Relaxed structures from a DFT study of interstitial Si in Te (P3121)

They can include metastable forms and reference structures, such as a clean host or a free molecule. Learned potentials proposed many of the starting structures, and made any amorphous part.

A periodic cell (SiTe117, charge -2), relaxed in r2SCAN+rVV10:
118
Lattice="11.1806 11.6192 5.9455 -11.1806 11.6192 -5.9455 -6.7084 11.6192 11.8911" pbc="T T T"
Te -10.038 11.597 -4.036
Te -7.23 12.513 -2.078
Te -5.05 16.434 -2.073
Te -5.108 8.726 -2.013
Te -9.545 16.494 -2
Te -7.097 18.177 -0.073
Te -2.78 18.329 -0.083
Te -5.119 6.68 -0.012
Te -0.655 6.775 -0.031
Te -7.321 10.537 -0.03
Te -2.876 10.584 -0.017
Te -9.528 14.413 -0.035
Te -5.086 14.406 -0.042
Te -0.645 14.399 -0.048
Te -11.748 18.295 0.02
Te -0.701 22.194 -0.022
Te -9.665 19.056 1.782
Te 3.373 3.875 1.912
Te -3.291 15.467 1.932
Te -5.338 19.293 1.926
Te -1.066 19.416 1.94
Te -1.14 3.958 2.014
Te -3.362 7.741 1.981
Te 1.137 7.75 1.976
Te 3.386 11.525 2.026
Te -5.562 11.595 1.968
Te -1.119 11.602 1.987
Te -7.733 15.412 1.957
Te 1.15 15.381 1.963
Te -12.241 15.456 1.994
Te 3.304 19.164 2.042
Te -3.296 23.285 1.961
Te -14.263 19.455 2.501
Te -10.876 21.047 3.339
Te -2.922 12.659 3.941
Te -5.066 16.534 3.904
Te -0.599 16.512 3.887
Te -7.14 20.341 3.88
Te -2.848 20.448 3.896
Te -5.055 24.312 3.942
Te -0.583 24.28 3.915
Te -2.961 5.005 4.025
Te -0.603 8.745 4.006
Te 3.93 8.684 3.953
Te -5.112 8.76 4.005
Te -7.319 12.607 3.99
Te 1.59 12.599 3.997
Te 6.081 12.602 3.978
Te -9.513 16.433 3.964
Te 3.838 16.425 3.962
Te 1.578 20.338 3.959
Si -12.784 20.029 4.596
Te -13.758 22.071 5.769
Te 6.138 10.54 5.949
Te -5.105 14.539 5.931
Te -0.745 14.463 5.935
Te -7.282 18.347 5.903
Te -2.896 18.303 5.948
Te 1.574 18.269 5.929
Te -9.38 22.238 5.908
Te -5.056 22.213 5.936
Te -0.639 22.209 5.896
Te -7.303 26.059 5.908
Te -2.849 26.101 5.927
Te 1.677 10.588 5.985
Te -2.916 10.688 5.998
Te -9.531 14.404 5.979
Te 3.844 14.38 5.96
Te 8.313 14.513 5.965
Te -11.963 18.078 6.011
Te -10.113 19.335 7.845
Te -10.031 26.992 7.804
Te 3.492 11.626 7.925
Te -1.435 12.096 7.945
Te -7.775 15.531 7.94
Te 1.127 15.466 7.903
Te 5.586 15.492 7.93
Te -3.379 15.793 7.863
Te 3.376 19.324 7.915
Te -1.094 19.37 7.901
Te -5.551 19.476 7.889
Te -12.08 23.128 7.888
Te 1.166 23.199 7.903
Te -3.273 23.256 7.924
Te -5.498 27.101 7.886
Te -5.551 11.673 7.983
Te -7.709 23.294 7.969
Te -3.299 13.13 9.822
Te -5.186 16.794 9.84
Te -7.392 12.68 9.917
Te 1.75 12.744 9.9
Te -0.66 16.523 9.871
Te 3.777 16.494 9.872
Te -9.581 16.552 9.906
Te 1.603 20.346 9.888
Te -2.85 20.417 9.888
Te -7.375 20.482 9.861
Te -0.581 24.222 9.911
Te -9.567 24.286 9.892
Te -5.027 24.284 9.92
Te -7.326 28.076 9.852
Te -2.841 27.991 9.982
Te -5.245 31.947 10.044
Te -0.743 14.405 11.774
Te -5.196 14.611 11.823
Te -2.868 18.339 11.858
Te 1.656 18.282 11.863
Te 6.179 18.39 11.938
Te -5.105 22.194 11.895
Te -0.599 22.156 11.898
Te 3.868 22.165 11.92
Te -2.835 25.877 11.941
Te -5.18 29.799 11.952
Te -1.017 19.312 13.825
Te 3.568 19.272 13.768
Te 1.182 23.184 13.872
Te -1.068 26.882 13.949
Te 1.686 20.343 15.753

A periodic cell (SiTe54, charge -2), relaxed in r2SCAN+rVV10:
55
Lattice="-13.4167 0 0 -6.7084 -11.6192 0 -6.7084 3.8731 11.8911" pbc="T T T"
Te -14.01 -8.667 0.001
Te -9.521 -8.665 0.024
Te -11.693 -4.918 0.024
Te -5.077 -0.885 0.07
Te -18.485 -9.009 0.407
Te -12.332 -1.245 1.53
Te -14.695 -3.964 1.909
Te -7.631 0.085 1.888
Te -7.759 -7.517 2.044
Te -5.559 -3.761 2
Te -12.223 -7.681 2.05
Te -16.63 -7.49 2.119
Te -9.914 -3.95 2.081
Te -3.26 0.16 2.085
Si -18.695 -10.609 2.416
Te -9.766 0.908 3.788
Te -20.716 -10.122 3.93
Te -16.259 -2.815 3.926
Te -14.092 -6.787 4.017
Te -9.656 -6.622 4.02
Te -18.527 -6.502 3.999
Te -7.296 -2.782 3.993
Te -5.127 1.089 4.023
Te -11.809 -3.171 4.099
Te -14.024 -0.777 5.772
Te -14.304 -9.037 5.865
Te -7.371 -4.922 5.943
Te -9.712 -8.761 5.99
Te -18.539 -8.636 5.991
Te -11.941 -5.332 6.004
Te -16.242 -4.837 5.99
Te -18.503 -1.05 6.03
Te -9.71 -1.438 6.098
Te -12.261 0.133 7.825
Te -12.168 -7.819 7.948
Te -21.116 -7.552 7.892
Te -7.89 0.058 7.881
Te -16.656 -7.598 7.951
Te -14.285 -3.752 7.958
Te -18.797 -3.718 8.011
Te -9.919 -3.732 7.998
Te -16.595 0.106 7.959
Te -22.864 -6.534 9.833
Te -11.785 -2.882 9.843
Te -9.809 0.951 9.759
Te -13.935 1.278 9.81
Te -13.963 -6.794 9.877
Te -18.41 -6.506 9.877
Te -20.564 -2.664 9.908
Te -16.086 -2.708 9.886
Te -18.378 1.09 9.883
Te -7.785 2.631 11.606
Te -9.825 -1.229 11.824
Te -15.965 2.94 11.756
Te -14.053 -0.929 11.884

A periodic cell (SiTe117, charge -2), relaxed in r2SCAN+rVV10:
118
Lattice="11.1806 11.6192 5.9455 -11.1806 11.6192 -5.9455 -6.7084 11.6192 11.8911" pbc="T T T"
Si -9.756 12.676 -3.404
Te -7.478 12.265 -2.206
Te -5.039 8.828 -1.988
Te -5.135 16.479 -2.015
Te -9.578 16.625 -1.943
Te -1.014 22.043 -0.244
Te -5.177 14.348 -0.07
Te -2.971 18.23 -0.05
Te -5.055 6.731 -0.01
Te -0.597 6.693 -0.042
Te -2.804 10.575 -0.005
Te -0.595 14.422 0.017
Te -9.605 14.55 0.042
Te -11.797 18.34 0.002
Te -7.26 18.261 -0.043
Te -7.349 10.472 0.17
Te 1.198 22.053 1.478
Te 1.182 7.747 1.928
Te -3.381 15.408 1.933
Te -1.187 19.224 1.911
Te -9.935 19.285 1.931
Te -5.507 19.328 1.929
Te -3.314 23.233 1.95
Te -1.155 3.966 2.036
Te 3.419 4.019 2.025
Te -3.283 7.777 1.971
Te -5.585 11.595 2.035
Te -1.015 11.597 1.974
Te 3.441 11.581 1.964
Te 1.173 15.448 2.002
Te -12.268 15.535 1.995
Te -7.757 15.485 1.988
Te 3.511 19.199 2.047
Te -14.435 19.377 2.027
Te 3.89 8.708 3.899
Te -0.57 8.796 3.941
Te 6.091 12.642 3.938
Te -5.085 16.519 3.926
Te -7.316 20.449 3.947
Te -2.864 20.391 3.919
Te -11.676 20.487 3.937
Te -2.966 5.031 4.009
Te -5.064 8.844 3.975
Te -2.801 12.649 3.957
Te 1.669 12.624 3.96
Te -7.367 12.679 4.012
Te -0.642 16.491 3.957
Te 3.905 16.504 3.976
Te -9.536 16.565 3.963
Te 1.644 20.152 4.033
Te -5.055 24.285 3.963
Te -0.655 24.601 4.006
Te -13.568 22.171 5.83
Te -0.529 22.335 5.839
Te 1.69 10.522 5.945
Te 6.063 10.536 5.924
Te -5.063 14.449 5.927
Te 8.329 14.466 5.949
Te -2.827 18.314 5.918
Te -7.259 18.375 5.937
Te -9.296 22.136 5.919
Te -5.003 22.185 5.942
Te -2.78 10.585 5.953
Te -0.565 14.41 5.951
Te 3.906 14.422 5.959
Te -9.488 14.497 5.963
Te 1.708 18.134 6.036
Te -11.735 18.386 5.953
Te -7.28 26.079 5.992
Te -2.997 26.208 6.027
Te -11.821 23.279 7.706
Te -1.016 19.341 7.85
Te -5.558 11.577 7.938
Te -0.935 11.6 7.883
Te 3.49 11.573 7.911
Te -3.284 15.466 7.918
Te 5.653 15.511 7.937
Te -9.941 19.376 7.933
Te -5.466 19.443 7.876
Te -7.582 23.233 7.934
Te 1.206 23.245 7.895
Te -3.191 23.275 7.898
Te -9.994 27.079 7.913
Te 1.188 15.382 7.977
Te -7.623 15.514 7.957
Te 3.477 19.205 7.988
Te -5.524 27.161 7.984
Te -2.808 20.373 9.826
Te -7.359 12.615 9.89
Te -2.725 12.631 9.867
Te 1.722 12.633 9.912
Te -5.061 16.414 9.874
Te -9.486 16.529 9.891
Te -0.625 16.516 9.907
Te 3.85 16.541 9.932
Te 1.647 20.321 9.879
Te -7.249 20.422 9.866
Te -9.466 24.257 9.88
Te -4.995 24.277 9.881
Te -0.593 24.287 9.879
Te -7.36 28.148 9.955
Te -2.843 28.189 9.956
Te -5.043 31.95 9.969
Te -2.983 18.208 11.737
Te -0.629 22.158 11.828
Te -0.586 14.403 11.88
Te 1.604 18.236 11.863
Te 6.1 18.381 11.947
Te -5.036 22.173 11.861
Te 3.853 22.184 11.904
Te -2.804 26.082 11.915
Te -5.02 29.871 11.943
Te -5.135 14.208 12.325
Te -1.131 19.262 13.742
Te 1.136 23.191 13.829
Te 3.364 19.307 13.858
Te -0.999 27.107 13.862
Te 1.424 20.286 15.751

A periodic cell (SiTe117, charge -2), relaxed in r2SCAN+rVV10:
118
Lattice="11.1806 11.6192 5.9455 -11.1806 11.6192 -5.9455 -6.7084 11.6192 11.8911" pbc="T T T"
Si -9.757 12.669 -3.419
Te -7.503 12.209 -2.226
Te -5.046 8.811 -1.992
Te -5.099 16.498 -2.015
Te -9.577 16.609 -1.944
Te -1.015 22.032 -0.246
Te -5.142 14.404 -0.061
Te -2.971 18.224 -0.052
Te -5.057 6.739 -0.011
Te -0.601 6.702 -0.044
Te -2.811 10.585 -0.014
Te -0.596 14.421 0.003
Te -9.607 14.553 0.03
Te -7.256 18.286 -0.041
Te -11.798 18.355 -0.008
Te -7.381 10.434 0.159
Te 1.214 22.053 1.443
Te 1.177 7.75 1.933
Te -3.359 15.421 1.929
Te -1.188 19.23 1.918
Te -9.94 19.292 1.924
Te -5.507 19.336 1.94
Te -1.143 3.972 2.033
Te 3.444 4.019 2.043
Te -3.286 7.78 1.976
Te -5.613 11.585 2.009
Te -1.027 11.601 1.971
Te 3.436 11.59 1.962
Te 1.175 15.443 1.994
Te -12.268 15.535 1.991
Te -7.771 15.499 1.983
Te 3.498 19.195 2.035
Te -14.44 19.374 2.02
Te -3.33 23.253 1.967
Te 3.894 8.706 3.904
Te -0.574 8.791 3.94
Te -5.078 16.523 3.937
Te -2.867 20.375 3.929
Te -11.666 20.465 3.942
Te -2.957 5.008 4.011
Te -5.066 8.818 3.982
Te -2.811 12.632 3.956
Te 1.673 12.606 3.965
Te 6.088 12.622 3.953
Te -7.359 12.654 4.002
Te -0.633 16.463 3.961
Te 3.898 16.481 3.982
Te -9.537 16.553 3.97
Te 1.645 20.163 4.024
Te -7.302 20.444 3.962
Te -5.075 24.289 3.979
Te -0.653 24.578 3.997
Te -13.546 22.201 5.83
Te -0.537 22.342 5.83
Te 1.699 10.525 5.941
Te 6.068 10.545 5.931
Te -2.79 10.585 5.945
Te -5.071 14.467 5.927
Te -2.833 18.32 5.918
Te -11.732 18.392 5.946
Te -7.254 18.385 5.938
Te -9.285 22.147 5.922
Te -0.57 14.399 5.95
Te 3.913 14.41 5.96
Te -9.485 14.517 5.973
Te 8.332 14.481 5.953
Te 1.703 18.164 6.037
Te -5.009 22.198 5.954
Te -7.281 26.082 5.984
Te -2.985 26.198 6.015
Te -11.811 23.3 7.717
Te -1.028 19.369 7.845
Te -5.555 11.585 7.936
Te -0.952 11.601 7.878
Te 3.492 11.577 7.915
Te -3.287 15.479 7.92
Te 5.655 15.503 7.937
Te -9.94 19.378 7.934
Te -5.464 19.441 7.886
Te -7.571 23.233 7.929
Te 1.197 23.244 7.894
Te -3.202 23.279 7.91
Te -9.969 27.085 7.912
Te 1.19 15.377 7.967
Te -7.621 15.526 7.971
Te 3.473 19.218 8.004
Te -5.518 27.158 7.967
Te -2.821 20.358 9.836
Te -7.346 12.594 9.907
Te -2.718 12.637 9.869
Te 1.726 12.62 9.911
Te -5.064 16.416 9.89
Te -9.489 16.519 9.904
Te -0.617 16.501 9.894
Te 3.855 16.531 9.923
Te 1.648 20.323 9.899
Te -7.253 20.411 9.868
Te -9.453 24.252 9.882
Te -5.004 24.273 9.893
Te -0.592 24.28 9.888
Te -7.353 28.127 9.943
Te -2.84 28.163 9.951
Te -5.043 31.939 9.961
Te -2.983 18.204 11.74
Te -0.625 22.181 11.834
Te -0.572 14.425 11.879
Te 1.595 18.258 11.864
Te 6.092 18.38 11.937
Te -5.047 22.189 11.86
Te 3.856 22.185 11.904
Te -2.808 26.085 11.912
Te -5.038 29.879 11.929
Te -5.106 14.221 12.318
Te -1.135 19.271 13.738
Te 1.139 23.201 13.837
Te 3.34 19.316 13.866
Te -1.008 27.105 13.869
Te 1.402 20.259 15.755

A periodic cell (SiTe54, charge -2), relaxed in r2SCAN+rVV10:
55
Lattice="-13.4167 0 0 -6.7084 -11.6192 0 -6.7084 3.8731 11.8911" pbc="T T T"
Te -13.92 -8.815 0.026
Te -9.544 -8.775 0.018
Te -14.258 -1.471 0.227
Te -17.943 -10.812 1.743
Te -16.749 -7.53 1.873
Te -10.097 -3.746 1.934
Te -12.184 -7.665 2.016
Te -7.764 -7.659 1.992
Te -14.623 -4.124 2.008
Te -5.574 -3.808 1.964
Te -3.252 -0.009 1.999
Te -7.343 0.089 2.131
Si -12.987 -0.762 2.315
Te -11.995 -2.693 3.802
Te -18.467 -6.734 3.925
Te -13.984 -6.709 3.973
Te -9.526 -6.623 3.961
Te -16.3 -2.971 3.975
Te -7.271 -2.77 3.971
Te -14.217 0.778 3.95
Te -4.939 1.154 3.985
Te -9.015 1.147 4.129
Te -18.536 -8.96 5.853
Te -9.597 -8.73 5.948
Te -13.954 -8.987 6.048
Te -16.296 -5.076 5.984
Te -20.723 -4.933 5.967
Te -9.465 -1.185 5.999
Te -18.429 -1.031 5.986
Te -11.87 -5.068 6.066
Te -14.124 -1.16 6.075
Te -12.177 0.12 7.835
Te -16.622 -7.758 7.911
Te -21.055 -7.705 7.899
Te -18.902 -3.814 7.923
Te -10.078 -3.803 7.889
Te -14.414 -3.912 7.959
Te -7.768 -0.099 7.962
Te -16.662 0.098 7.978
Te -12.2 -7.709 8.107
Te -11.928 -2.58 9.725
Te -18.366 -6.681 9.823
Te -9.736 0.987 9.76
Te -22.729 -6.633 9.872
Te -20.691 -2.805 9.887
Te -16.215 -2.817 9.878
Te -18.542 1.115 9.862
Te -14.033 -6.866 9.994
Te -14.173 1.27 9.957
Te -11.936 -4.773 11.69
Te -9.791 -1.188 11.794
Te -15.945 2.804 11.795
Te -11.788 2.822 11.833
Te -18.524 -1.036 11.864
Te -14.121 -0.932 11.888

A periodic cell (SiTe117, charge -2), relaxed in r2SCAN+rVV10:
118
Lattice="11.1806 11.6192 5.9455 -11.1806 11.6192 -5.9455 -6.7084 11.6192 11.8911" pbc="T T T"
Te -8.92 12.497 -4.712
Te -5.044 8.746 -1.954
Te -7.071 12.484 -1.966
Te -5.139 16.413 -1.997
Te -9.632 16.647 -2.021
Te -0.655 6.856 -0.094
Te -9.568 14.489 -0.127
Te -7.28 18.262 -0.078
Te -5.075 6.703 0.033
Te -2.806 10.62 0.023
Te -5.113 14.312 -0.024
Te -0.586 14.444 0.036
Te -2.94 18.168 -0.033
Te -11.826 18.327 -0.017
Te -7.164 10.564 0.081
Te -0.803 21.896 0.129
Te 3.296 4.243 1.836
Te -1.09 3.977 1.941
Te 1.134 7.82 1.926
Te -7.812 15.439 1.91
Te -12.255 15.493 1.937
Te -9.961 19.274 1.899
Te -5.545 19.299 1.908
Te -3.363 23.2 1.948
Te -3.29 7.789 1.993
Te -1.023 11.649 2.015
Te 3.405 11.618 1.984
Te -3.326 15.445 2.001
Te 1.19 15.467 2.043
Te -1.156 19.201 1.967
Te 3.336 19.339 1.98
Te -14.468 19.391 2.026
Te -5.449 11.628 2.086
Si 0.618 22.571 2.175
Te 1.473 20.619 3.738
Te 3.867 8.712 3.905
Te -9.542 16.524 3.927
Te -7.334 20.427 3.875
Te -0.646 24.045 3.858
Te -5.107 24.358 3.889
Te -2.888 4.928 3.951
Te -5.055 8.804 4.007
Te -0.624 8.799 3.96
Te -7.32 12.649 4.01
Te 1.636 12.615 4
Te -2.807 12.66 4.024
Te 6.065 12.651 3.957
Te -5.11 16.485 3.964
Te -0.575 16.472 4.034
Te -2.891 20.317 3.967
Te -11.719 20.381 4.014
Te 3.779 16.605 4.052
Te 6.032 10.563 5.909
Te -9.538 14.462 5.945
Te 8.323 14.484 5.938
Te -7.316 18.418 5.897
Te -13.592 21.862 5.942
Te -0.659 22.093 5.948
Te -9.412 22.208 5.928
Te -5.104 22.27 5.878
Te -7.295 26.134 5.938
Te -2.89 26.107 5.909
Te 1.628 10.505 5.962
Te -7.32 10.601 5.999
Te -2.847 10.574 5.992
Te -0.583 14.383 6.028
Te -5.089 14.475 5.996
Te 3.859 14.476 5.964
Te -11.756 18.269 5.992
Te -2.84 18.278 5.956
Te 1.685 18.293 5.992
Te -5.573 19.653 7.8
Te 3.421 11.605 7.899
Te -7.776 15.511 7.931
Te 5.662 15.53 7.922
Te -9.981 19.328 7.941
Te -0.98 19.293 7.883
Te 3.423 19.345 7.934
Te 1.14 23.213 7.879
Te -7.675 23.343 7.903
Te -3.32 23.312 7.874
Te -10.014 27.078 7.924
Te -5.51 27.148 7.925
Te -5.581 11.582 8.05
Te -1.027 11.561 7.973
Te 1.196 15.374 7.997
Te -3.374 15.551 7.987
Te -11.89 23.075 7.957
Te -5.17 16.977 9.699
Te -2.765 20.477 9.807
Te -7.346 20.601 9.832
Te 1.65 12.686 9.881
Te -0.615 16.428 9.939
Te -9.579 16.531 9.898
Te 3.886 16.589 9.896
Te 1.626 20.375 9.904
Te -9.488 24.317 9.921
Te -5.062 24.333 9.887
Te -0.607 24.274 9.88
Te -7.316 28.122 9.923
Te -2.807 28.136 9.895
Te -2.786 12.409 10.019
Te -5.088 31.984 9.964
Te -7.336 12.491 10.09
Te -5.262 14.957 11.702
Te -2.907 18.421 11.792
Te -0.6 14.373 11.914
Te 1.609 18.297 11.86
Te 6.103 18.37 11.931
Te -5.077 22.248 11.865
Te -0.615 22.218 11.875
Te -2.821 26.088 11.9
Te -5.091 29.876 11.888
Te -1.058 19.328 13.805
Te 3.361 19.326 13.87
Te 1.154 23.228 13.89
Te -1.103 27.147 13.911
Te 1.492 20.238 15.806

A periodic cell (SiTe54, charge -1, atomic moments summing to 0.6 μB), relaxed in r2SCAN+rVV10:
55
Lattice="-13.4167 0 0 -6.7084 -11.6192 0 -6.7084 3.8731 11.8911" pbc="T T T"
Te -9.656 -8.792 0.152
Si -11.823 -7.538 0.826
Te -5.526 -3.883 1.947
Te -10.026 -3.84 1.934
Te -7.831 -0.052 1.922
Te -12.231 0.057 1.942
Te -16.68 -7.701 1.982
Te -14.458 -3.852 1.958
Te -3.347 -0.151 1.993
Te -7.615 -7.596 2.112
Te -11.933 -7.891 3.253
Te -18.476 -6.655 3.905
Te -7.221 -2.893 3.949
Te -16.261 -2.767 3.855
Te -11.735 -2.794 3.885
Te -9.509 1.045 3.906
Te -13.995 1.055 3.906
Te -5.091 0.673 4.045
Te -14.324 -6.474 4.121
Te -9.128 -6.512 4.153
Te -18.547 -8.884 5.949
Te -16.345 -4.956 5.874
Te -11.82 -4.924 5.935
Te -14.034 -1.103 5.928
Te -9.543 -1.064 5.934
Te -14.141 -8.714 6.039
Te -20.642 -5.11 5.975
Te -18.539 -1.427 5.994
Te -22.992 -8.971 6.107
Te -16.765 -7.75 7.905
Te -12.282 -7.542 7.874
Te -9.973 -3.825 7.886
Te -14.429 -3.722 7.912
Te -16.758 0.139 7.904
Te -12.223 0.051 7.892
Te -7.715 0.076 7.917
Te -21.177 -7.752 7.977
Te -18.778 -3.938 8.053
Te -14.042 -6.555 9.813
Te -20.671 -2.851 9.793
Te -11.707 -2.771 9.846
Te -16.154 -2.59 9.763
Te -18.556 1.261 9.777
Te -23.007 -6.653 9.861
Te -18.53 -6.711 9.867
Te -13.979 1.076 9.852
Te -9.512 1.092 9.851
Te -14.064 -1.15 11.849
Te -16.404 2.758 11.803
Te -7.296 2.844 11.848
Te -20.583 -4.889 11.87
Te -11.78 -4.918 11.869
Te -18.527 -1.218 11.854
Te -22.948 -1.077 11.851
Te -11.862 2.642 11.869

A periodic cell (SiTe54, charge -1, atomic moments summing to 0.6 μB), relaxed in r2SCAN+rVV10:
55
Lattice="-13.4167 0 0 -6.7084 -11.6192 0 -6.7084 3.8731 11.8911" pbc="T T T"
Te -9.526 -8.866 0.016
Te -5.132 -8.831 0.005
Te -9.501 -1.119 0.046
Te -5.168 -1.07 0.013
Te -13.891 -8.672 0.096
Te -12.34 -0.137 1.847
Te -3.118 -0.147 1.806
Te -14.516 -3.885 1.915
Te -5.622 -3.819 1.875
Te -7.758 -7.736 1.99
Te -16.824 -7.614 1.986
Te -12.034 -7.471 1.995
Te -10.019 -3.985 1.987
Si -8.471 -0.856 2.347
Te -13.99 -10.361 2.958
Te -7.449 -2.807 3.848
Te -10.047 0.634 3.775
Te -18.563 -6.564 3.937
Te -13.864 -6.588 3.936
Te -11.793 -2.98 3.942
Te -16.256 -2.841 3.888
Te -14.01 0.958 3.879
Te -9.433 -6.709 4.016
Te -4.495 1.033 3.972
Te -18.498 -8.71 5.932
Te -16.284 -4.932 5.913
Te -14.056 -1.142 5.923
Te -13.827 -8.777 5.953
Te -11.777 -5.05 6.003
Te -18.494 -1.207 6.003
Te -22.83 -8.915 6.084
Te -20.77 -5.069 6.086
Te -9.647 -1.372 6.115
Te -16.706 -7.709 7.896
Te -14.482 -3.859 7.914
Te -18.915 -3.809 7.902
Te -16.697 -0.055 7.943
Te -12.275 -0.021 7.89
Te -7.848 -0.02 7.886
Te -21.089 -7.748 8.049
Te -12.18 -7.716 7.981
Te -9.921 -3.974 7.992
Te -18.559 1.035 9.799
Te -9.694 0.987 9.819
Te -14.087 1.098 9.8
Te -18.394 -6.656 9.888
Te -14.025 -6.709 9.881
Te -22.852 -6.643 9.939
Te -11.816 -2.864 9.869
Te -20.701 -2.821 9.888
Te -16.232 -2.797 9.869
Te -7.467 2.633 11.745
Te -18.545 -1.071 11.837
Te -14.102 -1.134 11.843
Te -9.692 -1.126 11.865

A periodic cell (SiTe54, charge -1, atomic moments summing to 0.6 μB), relaxed in r2SCAN+rVV10:
55
Lattice="-13.4167 0 0 -6.7084 -11.6192 0 -6.7084 3.8731 11.8911" pbc="T T T"
Te -9.641 -9.279 0.089
Te -13.953 -1.01 0.051
Te -7.495 -5.579 0.213
Te -5.673 -3.856 1.886
Te -12.203 -7.709 1.954
Te -16.59 -7.633 2.011
Te -10.036 -3.92 1.951
Te -14.41 -3.781 1.982
Te -7.663 -7.87 2.106
Te -3.041 0.018 2.106
Te -12.029 0.112 2.083
Te -7.596 0.074 2.128
Te -5.071 1.047 3.829
Te -13.953 -6.661 3.926
Te -18.314 -6.605 3.949
Te -7.404 -2.925 3.888
Te -11.761 -2.848 3.907
Te -16.172 -2.731 3.904
Te -9.527 -6.763 3.966
Te -13.787 1.131 4.017
Te -9.465 1.147 3.963
Te -9.659 -8.942 5.785
Te -5.29 -1.113 5.807
Te -18.484 -8.918 5.94
Te -14.072 -8.899 5.925
Te -11.846 -5.06 5.881
Te -16.282 -5.036 5.921
Te -13.997 -1.246 5.925
Te -20.737 -5.06 5.995
Te -9.642 -1.147 6.04
Te -16.913 -0.05 7.758
Te -12.012 -0.13 7.755
Te -16.618 -7.697 7.928
Te -12.189 -7.706 7.914
Te -14.483 -3.896 7.929
Te -18.91 -3.788 7.881
Te -9.934 -3.794 7.857
Te -7.725 0.076 7.954
Te -21.129 -7.639 8.136
Te -14.29 0.16 9.657
Te -23.058 -6.351 9.762
Te -20.674 -2.776 9.826
Te -11.684 -2.785 9.837
Te -18.54 1.062 9.781
Te -13.917 -6.684 9.907
Te -18.289 -6.588 9.911
Te -9.529 1.108 9.871
Te -16.245 -3.074 9.953
Si -14.104 2.514 10.364
Te -12.036 2.715 11.794
Te -16.158 2.878 11.829
Te -25.11 -4.904 11.88
Te -20.746 -4.913 11.86
Te -18.547 -1.085 11.855
Te -9.534 -0.997 11.884

A periodic cell (SiTe54, charge +1, atomic moments summing to 0.6 μB), relaxed in r2SCAN+rVV10:
55
Lattice="-13.4167 0 0 -6.7084 -11.6192 0 -6.7084 3.8731 11.8911" pbc="T T T"
Te -14.142 -8.807 0.055
Si -16.336 -8.963 1.491
Te -7.653 -0.264 1.907
Te -3.288 -0.049 1.942
Te -7.806 -7.783 1.967
Te -9.997 -3.925 1.978
Te -5.644 -3.861 2.001
Te -14.338 -3.704 1.953
Te -12.259 -0.113 1.95
Te -12.201 -7.764 2.075
Te -16.543 -6.658 2.398
Te -9.471 1.047 3.667
Te -9.582 -6.778 3.92
Te -11.747 -2.875 3.946
Te -16.183 -2.783 3.897
Te -7.422 -2.796 3.946
Te -5.056 0.941 3.909
Te -13.991 0.982 3.908
Te -13.801 -6.675 4.082
Te -18.801 -6.462 4.195
Te -22.999 -8.946 5.945
Te -18.461 -8.739 5.898
Te -18.494 -1.165 5.927
Te -13.989 -1.1 5.936
Te -9.543 -1.097 5.933
Te -14.005 -8.876 5.986
Te -11.747 -5.022 6.002
Te -7.484 -5.004 5.959
Te -16.203 -4.848 5.974
Te -7.714 -0.064 7.843
Te -21.168 -7.875 7.879
Te -16.702 -7.658 7.894
Te -19.024 -3.885 7.921
Te -16.674 -0.058 7.91
Te -12.151 -0.058 7.886
Te -12.238 -7.795 7.973
Te -9.961 -3.935 7.992
Te -14.409 -3.837 7.95
Te -22.939 -6.824 9.838
Te -14.07 -6.744 9.841
Te -20.766 -2.707 9.779
Te -13.966 0.975 9.817
Te -9.503 1.101 9.753
Te -18.5 -6.758 9.859
Te -16.244 -2.838 9.857
Te -18.447 0.984 9.859
Te -11.665 -2.952 9.967
Te -9.478 -0.883 11.797
Te -16.248 2.647 11.848
Te -11.775 2.706 11.843
Te -7.37 2.751 11.844
Te -25.114 -5.203 11.88
Te -16.293 -4.969 11.88
Te -18.491 -1.11 11.881
Te -14.056 -1.113 11.869

A periodic cell (SiTe54), relaxed in r2SCAN+rVV10:
55
Lattice="-13.4167 0 0 -6.7084 -11.6192 0 -6.7084 3.8731 11.8911" pbc="T T T"
Te -14.111 -8.871 0.046
Te -18.432 -8.735 0.02
Te -11.91 -4.983 0.041
Te -2.898 -4.908 0.036
Te -5.113 -1.083 0.04
Te -14.004 -1.064 0.095
Te -7.908 -7.451 1.819
Te -11.865 -0.273 1.782
Te -12.324 -7.792 2.024
Te -16.678 -7.667 2.033
Te -14.54 -3.878 2.038
Te -10.057 -3.881 2.008
Te -5.572 -3.834 1.961
Te -7.622 -0.089 1.974
Te -3.23 0.135 2.338
Te -19.745 -9.956 3.514
Te -9.595 -6.604 3.794
Te -9.436 0.956 3.925
Te -14.027 -6.75 4.006
Te -18.39 -6.541 3.971
Te -16.364 -2.93 3.984
Te -7.341 -2.853 3.956
Te -11.816 -2.847 3.974
Te -5.325 0.991 4.054
Si -15.164 0.795 4.457
Te -22.89 -8.872 5.859
Te -14.405 -1.141 5.945
Te -14.109 -8.872 6.036
Te -18.363 -8.715 6.027
Te -16.282 -5.035 6.041
Te -11.844 -4.951 6.01
Te -7.378 -4.962 5.969
Te -9.592 -1.095 5.982
Te -5.236 -1.139 6.037
Te -12.416 0.01 7.81
Te -12.228 -7.815 8
Te -21.023 -7.714 8.039
Te -14.473 -3.966 7.993
Te -19.01 -3.887 7.969
Te -10.017 -3.86 7.964
Te -16.799 -0.053 8.008
Te -7.849 0.007 7.994
Te -16.662 -7.688 8.084
Te -14.106 1.068 9.814
Te -22.91 -6.777 9.877
Te -16.321 -2.907 9.855
Te -20.772 -2.85 9.912
Te -11.773 -2.786 9.904
Te -18.608 0.989 9.935
Te -9.647 1.096 9.927
Te -18.536 -6.725 9.981
Te -13.879 -6.74 9.969
Te -14.178 -1.024 11.845
Te -16.353 -4.976 11.883
Te -16.185 2.639 11.87
